Relaxed structures: SiC

Films of SiC with (10-10) faces were cut to different thicknesses. Hydrogen caps every broken bond. The in-plane lattice was held at the bulk's, and all atoms relaxed.

The (10-10) surface of SiC (P63mc), 16.0 Å film, hydrogen-capped, relaxed in r2SCAN (VASP):
28
Lattice="3.0745 0 0 0 5.047 0 0 0 30.0041" pbc="T T F"
H 1.537 2.96 6.506
H 1.537 0.282 6.905
C 1.537 0.638 7.944
Si 1.537 2.514 7.927
C 0 3.157 8.789
Si 0 5.042 8.79
C 0 0.632 10.565
Si 0 2.529 10.566
Si 1.537 0.007 11.453
C 1.537 3.157 11.452
C 1.537 0.633 13.228
Si 1.537 2.53 13.227
Si 0 0.007 14.115
C 0 3.157 14.114
C 0 0.633 15.89
Si 0 2.53 15.889
Si 1.537 0.007 16.777
C 1.537 3.157 16.776
C 1.537 0.633 18.552
Si 1.537 2.531 18.552
Si 0 0.005 19.438
C 0 3.155 19.44
C 0 0.633 21.215
Si 0 2.518 21.214
C 1.537 3.161 22.06
Si 1.537 5.037 22.077
H 1.537 2.806 23.099
H 1.537 0.437 23.499
